Relaxed structures: Ag3CdNiSe4

In Ag3CdNiSe4, the spins of the Ni atoms were started parallel, alternating in sign from one plane of Ni to the next, or absent. Indices refer to the conventional cell of the ordered crystal (P-43m). The atoms, the lattice and the sizes of the moments relaxed in each state.

Ag3CdNiSe4 (P-43m), spins ferromagnetic, relaxed in PBE (GPAW):
{"group": "P-43m", "cell": {"a": 6.108}, "sites": [["Ag", "3d", 0, 0, 0.5], ["Cd", "1b", 0.5, 0.5, 0.5], ["Ni", "1a", 0, 0, 0], ["Se", "4e", 0.2365, 0.2365, 0.2365]]}

Ag3CdNiSe4 (started in P-43m), spins alternating (001) planes, relaxed in PBE (GPAW):
{"group": "P-42m", "cell": {"a": 6.125, "c": 6.064}, "sites": [["Ag", "1c", 0, 0, 0.5], ["Ag", "2e", 0, 0.5, 0], ["Cd", "1b", 0.5, 0.5, 0.5], ["Ni", "1a", 0, 0, 0], ["Se", "4n", 0.2365, 0.2365, 0.7635]]}

Ag3CdNiSe4 (started in P-43m), spins alternating (110) planes, relaxed in PBE (GPAW):
{"group": "P-42m", "cell": {"a": 6.124, "c": 6.069}, "sites": [["Ag", "1c", 0, 0, 0.5], ["Ag", "2e", 0, 0.5, 0], ["Cd", "1b", 0.5, 0.5, 0.5], ["Ni", "1a", 0, 0, 0], ["Se", "4n", 0.2366, 0.2366, 0.7636]]}

Ag3CdNiSe4 (P-43m), spins alternating (111) planes, relaxed in PBE (GPAW):
{"group": "P-43m", "cell": {"a": 6.108}, "sites": [["Ag", "3d", 0, 0, 0.5], ["Cd", "1b", 0.5, 0.5, 0.5], ["Ni", "1a", 0, 0, 0], ["Se", "4e", 0.2366, 0.2366, 0.7634]]}

Ag3CdNiSe4 (P-43m), no spin, relaxed in PBE (GPAW):
{"group": "P-43m", "cell": {"a": 6.104}, "sites": [["Ag", "3d", 0, 0, 0.5], ["Cd", "1b", 0.5, 0.5, 0.5], ["Ni", "1a", 0, 0, 0], ["Se", "4e", 0.2357, 0.2357, 0.2357]]}
